Relaxed structures: Ti2TaSn

One point defect at a time was put into Ti2TaSn: Ta-on-Sn antisite; Ti-on-Ta antisite. The perfect cell has 32 atoms. Its lattice was held, and the atoms relaxed.

A neutral Ta-on-Sn antisite in Ti2TaSn (P42/mmc), 32-atom cell, relaxed in r2SCAN:
{"group": "Immm", "cell": {"a": 10.46, "b": 10.46, "c": 10.586}, "sites": [["Sn", "2b", 0, 0.5, 0.5], ["Sn", "2c", 0, 0, 0.5], ["Sn", "2d", 0, 0.5, 0], ["Sn", "8k", 0.25, 0.25, 0.25], ["Ta", "2a", 0, 0, 0], ["Ta", "8m", 0.2422, 0, 0.1245], ["Ta", "8m", 0.2499, 0, 0.3767], ["Ti", "8l", 0, 0.1262, 0.2421], ["Ti", "8l", 0, 0.3794, 0.2494], ["Ti", "8n", 0.1244, 0.2471, 0.5], ["Ti", "8n", 0.1267, 0.2411, 0]]}

A neutral Ta-on-Sn antisite in Ti2TaSn (P42/mmc), 32-atom cell, relaxed in PBEsol:
{"group": "Immm", "cell": {"a": 10.368, "b": 10.368, "c": 10.514}, "sites": [["Sn", "2b", 0, 0.5, 0.5], ["Sn", "2c", 0, 0, 0.5], ["Sn", "2d", 0, 0.5, 0], ["Sn", "8k", 0.25, 0.25, 0.25], ["Ta", "2a", 0, 0, 0], ["Ta", "8m", 0.243, 0, 0.1245], ["Ta", "8m", 0.2496, 0, 0.3766], ["Ti", "8l", 0, 0.1258, 0.2429], ["Ti", "8l", 0, 0.3792, 0.2496], ["Ti", "8n", 0.1245, 0.2479, 0.5], ["Ti", "8n", 0.1266, 0.242, 0]]}

A neutral Ta-on-Sn antisite in Ti2TaSn (P42/mmc), 32-atom cell, relaxed in r2SCAN+SOC:
{"group": "Immm", "cell": {"a": 10.442, "b": 10.442, "c": 10.615}, "sites": [["Sn", "2b", 0, 0.5, 0.5], ["Sn", "2c", 0, 0, 0.5], ["Sn", "2d", 0, 0.5, 0], ["Sn", "8k", 0.25, 0.25, 0.25], ["Ta", "2a", 0, 0, 0], ["Ta", "8m", 0.2423, 0, 0.1243], ["Ta", "8m", 0.2495, 0, 0.3764], ["Ti", "8l", 0, 0.1258, 0.2421], ["Ti", "8l", 0, 0.3797, 0.2493], ["Ti", "8n", 0.125, 0.2471, 0.5], ["Ti", "8n", 0.1268, 0.241, 0]]}

A neutral Ti-on-Ta antisite in Ti2TaSn (P42/mmc), 32-atom cell, relaxed in r2SCAN:
{"group": "I-4m2", "cell": {"a": 10.46, "c": 10.586}, "sites": [["Sn", "8i", 0, 0.2503, 0.626], ["Sn", "8i", 0, 0.2519, 0.1266], ["Ta", "2a", 0, 0, 0], ["Ta", "2b", 0, 0, 0.5], ["Ta", "2d", 0, 0.5, 0.75], ["Ta", "4e", 0, 0, 0.2484], ["Ta", "4f", 0, 0.5, 0.0007], ["Ti", "2c", 0, 0.5, 0.25], ["Ti", "16j", 0.1236, 0.248, 0.3783], ["Ti", "16j", 0.1239, 0.25, 0.8753]]}

A neutral Ti-on-Ta antisite in Ti2TaSn (P42/mmc), 32-atom cell, relaxed in PBEsol:
{"group": "I-4m2", "cell": {"a": 10.368, "c": 10.514}, "sites": [["Sn", "8i", 0, 0.2504, 0.626], ["Sn", "8i", 0, 0.2519, 0.1268], ["Ta", "2a", 0, 0, 0], ["Ta", "2b", 0, 0, 0.5], ["Ta", "2d", 0, 0.5, 0.75], ["Ta", "4e", 0, 0, 0.2485], ["Ta", "4f", 0, 0.5, 0.0014], ["Ti", "2c", 0, 0.5, 0.25], ["Ti", "16j", 0.1236, 0.2483, 0.378], ["Ti", "16j", 0.1236, 0.2499, 0.8755]]}

A neutral Ti-on-Ta antisite in Ti2TaSn (P42/mmc), 32-atom cell, relaxed in r2SCAN+SOC:
{"group": "I-4m2", "cell": {"a": 10.442, "c": 10.615}, "sites": [["Sn", "8i", 0, 0.2505, 0.6261], ["Sn", "8i", 0, 0.2517, 0.1268], ["Ta", "2a", 0, 0, 0], ["Ta", "2b", 0, 0, 0.5], ["Ta", "2d", 0, 0.5, 0.75], ["Ta", "4e", 0, 0, 0.2487], ["Ta", "4f", 0, 0.5, 0.0012], ["Ti", "2c", 0, 0.5, 0.25], ["Ti", "16j", 0.1234, 0.2479, 0.3785], ["Ti", "16j", 0.1236, 0.2499, 0.8754]]}
